Relaxed structures: TiTaSi4

One point defect at a time was put into TiTaSi4: Si vacancy (site 2 of 4); Ti-on-Ta antisite. The perfect cell has 30 atoms. Its lattice was held, and the atoms relaxed.

A neutral Si vacancy (site 2 of 4) in TiTaSi4 (Amm2), 30-atom cell, relaxed in PBEsol (VASP):
29
Lattice="1.7643 3.5757 -6.7784 1.7643 3.5757 6.7784 7.0573 -3.5757 0" pbc="T T T"
Ta 1.764 3.576 -5.373
Si 7.085 -0.002 -3.295
Si 1.757 1.807 -3.309
Si 5.293 1.788 -3.345
Si 8.829 1.769 -3.309
Si 3.501 3.578 -3.295
Ti 7.026 -1.825 -1.367
Ti 3.559 1.741 -1.38
Ti 7.027 1.834 -1.38
Ti 3.56 5.401 -1.367
Si 5.345 -0.004 -0.878
Si 5.241 3.58 -0.878
Si 1.766 0.021 -0.843
Si 8.82 3.555 -0.843
Si 8.83 1.617 0.527
Si 1.756 1.959 0.527
Si 5.293 1.788 0.74
Si 5.284 -1.784 0.757
Si 5.302 5.36 0.757
Ta 3.501 0.027 1.434
Ta 7.085 3.549 1.434
Ta 7.03 0.003 1.461
Ta 3.556 3.573 1.461
Si 5.289 0 3.446
Si 3.518 1.789 3.448
Si 7.068 1.786 3.448
Si 1.764 3.576 3.445
Si 5.297 3.576 3.446
Ti 5.293 1.788 5.412
